Crystal record: MnZn2Te3 (Cm)

The starting structure is that of ZnTe (F-43m), with 1/3 of the Zn replaced by Mn in one ordered arrangement.

How was it computed?
The geometry is from PBE (our DFT code, 420 eV cutoff) under symmetry constraints. Values from the machine-learned potential PET-OMat-S follow a separate relaxation.

Computing times, on virtual CPUs of a shared Intel Xeon (Granite Rapids) server
Method | k-points | One run
PBE (our DFT code) | 4×4×4 | 1.8 min on 8 CPUs
PET-OMat-S | n/a | under 1 s on 1 CPU
One run is the wall time to compute the 12-atom cell from scratch, at fixed geometry with those k-points, plus any analysis of its bands, orbitals and charges, which differs between methods.

To within 0.02 Å, the relaxed crystal has the higher symmetry Imm2. In a test of crystals so near a higher symmetry, about one in twenty had stopped over 1 meV per atom short of its minimum. Spin-orbit coupling is left out of the properties listed below, though the crystal holds Te. The formation energy's elemental references include antiferromagnetic fcc Mn. Bulk MnZn2Te3 was computed with one antiparallel order, which can lower its symmetry. At its relaxed geometry under PBE, the parallel order ends about 70 meV per magnetic atom higher, and no other order was tried.

Where are the atoms?
The crystal is monoclinic (Cm). Its 12-atom cell in extended XYZ format, in Å:
12
Lattice="-2.1866 3.1187 -6.6078 2.1866 -3.1187 -6.6078 -4.3614 -6.2375 0" pbc="T T T"
Mn -2.18 -6.236 -6.608
Mn -2.186 0.002 -6.608
Zn 0.004 -3.124 -4.388
Zn -4.363 -3.124 -8.827
Zn -4.363 -3.124 -4.388
Zn 0.004 -3.124 -8.827
Te 0.001 -4.639 -6.608
Te -4.361 -4.693 -10.995
Te -2.18 -1.574 -8.828
Te -4.366 -4.639 -6.608
Te -2.18 -1.574 -4.388
Te -4.361 -4.693 -2.22

What is known of its stability?
At 0 K, PET-OMat-S finds no imaginary vibration at the zone centre.

What does the calculation predict?
Band gap (eV): PBE gives 1.22
Formation energy (eV/atom): PBE gives −0.349, PET-OMat-S gives −0.359
Volume per atom (Å³): PBE gives 30.00, PET-OMat-S gives 30.23
Bulk modulus (GPa): PET-OMat-S gives 41

In PBE the gap is indirect; the valence edge is mainly Te p and Mn d; the conduction edge is mainly Mn d. Local-orbital PBE in the program CP2K disagrees on the formation energy, giving −0.512 eV/atom.